Relaxed structures: GeSc2Se2Te2

Films of GeSc2Se2Te2 with (010) faces were cut to different thicknesses. Each has the bulk's composition, and bare surfaces. Indices refer to the conventional cell of the ordered crystal (Imm2). The in-plane lattice was held at the bulk's, and all atoms relaxed.

The (010) surface of GeSc2Se2Te2 (Imm2), 5.7 Å film, relaxed in PBEsol:
14
Lattice="5.6005 0 0 0 11.1418 0 0 0 15.8467" pbc="T T F"
Se 2.8 2.682 6.313
Te 2.8 8.452 6.324
Se 0 5.405 6.377
Te 0 11.1 6.498
Ge 2.8 5.609 6.582
Sc 0 2.807 6.801
Sc 2.8 0.155 6.948
Sc 0 5.726 8.898
Sc 2.8 8.378 9.045
Ge 0 0.038 9.265
Te 2.8 5.529 9.349
Te 0 2.881 9.522
Se 0 8.253 9.534
Se 2.8 10.976 9.47

The (010) surface of GeSc2Se2Te2 (Imm2), 8.5 Å film, relaxed in PBEsol:
21
Lattice="5.6005 0 0 0 11.1418 0 0 0 18.6934" pbc="T T F"
Se 2.8 2.738 6.225
Te 0 11.136 6.298
Te 2.8 8.506 6.484
Sc 0 2.843 6.632
Ge 2.8 5.822 6.595
Se 0 5.423 6.657
Sc 2.8 0.206 6.756
Te 0 2.638 9.347
Te 2.8 5.363 9.347
Sc 0 5.607 9.347
Se 0 8.201 9.347
Sc 2.8 8.301 9.347
Ge 0 10.853 9.347
Se 2.8 11.035 9.347
Sc 2.8 0.206 11.938
Se 0 5.423 12.036
Sc 0 2.843 12.061
Ge 2.8 5.822 12.098
Te 2.8 8.506 12.21
Te 0 11.136 12.395
Se 2.8 2.738 12.468

The (010) surface of GeSc2Se2Te2 (Imm2), 11.4 Å film, relaxed in PBEsol:
28
Lattice="5.6005 0 0 0 11.1418 0 0 0 21.54" pbc="T T F"
Se 2.801 2.714 6.259
Te 2.801 8.533 6.391
Te 0 11.136 6.351
Se 0 5.443 6.533
Ge 2.801 5.741 6.543
Sc 0 2.858 6.738
Sc 2.801 0.208 6.935
Sc 0 5.678 9.136
Ge 0 10.952 9.149
Sc 2.801 8.36 9.182
Te 2.801 5.469 9.272
Se 0 8.269 9.343
Te 0 2.735 9.441
Se 2.801 11.038 9.499
Se 0 5.467 12.041
Te 2.801 8.306 12.099
Se 2.801 2.698 12.197
Te 0 11.04 12.268
Sc 2.801 0.107 12.404
Sc 0 2.789 12.358
Ge 2.801 5.382 12.391
Sc 0 5.779 14.606
Sc 2.801 8.429 14.802
Ge 0 0.17 14.997
Se 2.801 11.014 15.007
Te 0 2.962 15.149
Te 2.801 5.565 15.189
Se 0 8.284 15.281

The (010) surface of GeSc2Se2Te2 (Imm2), 14.2 Å film, relaxed in PBEsol:
35
Lattice="5.6005 0 0 0 11.1418 0 0 0 24.3867" pbc="T T F"
Se 2.801 2.754 6.231
Te 0 0.034 6.274
Te 2.801 8.532 6.467
Ge 2.801 5.8 6.573
Sc 0 2.883 6.67
Se 0 5.477 6.662
Sc 2.801 0.236 6.864
Ge 0 10.895 9.209
Te 2.801 5.413 9.315
Sc 0 5.629 9.308
Sc 2.801 8.344 9.283
Te 0 2.684 9.37
Se 0 8.222 9.387
Se 2.801 11.044 9.441
Sc 2.801 0.187 12.193
Sc 0 2.817 12.193
Se 2.801 2.755 12.193
Se 0 5.455 12.193
Ge 2.801 5.642 12.193
Te 2.801 8.4 12.193
Te 0 11.047 12.193
Se 2.801 11.044 14.946
Te 0 2.684 15.016
Se 0 8.222 15
Te 2.801 5.413 15.072
Sc 0 5.629 15.079
Sc 2.801 8.344 15.104
Ge 0 10.895 15.178
Sc 2.801 0.236 17.522
Sc 0 2.883 17.717
Se 0 5.477 17.725
Ge 2.801 5.8 17.814
Te 2.801 8.532 17.92
Te 0 0.034 18.112
Se 2.801 2.754 18.155
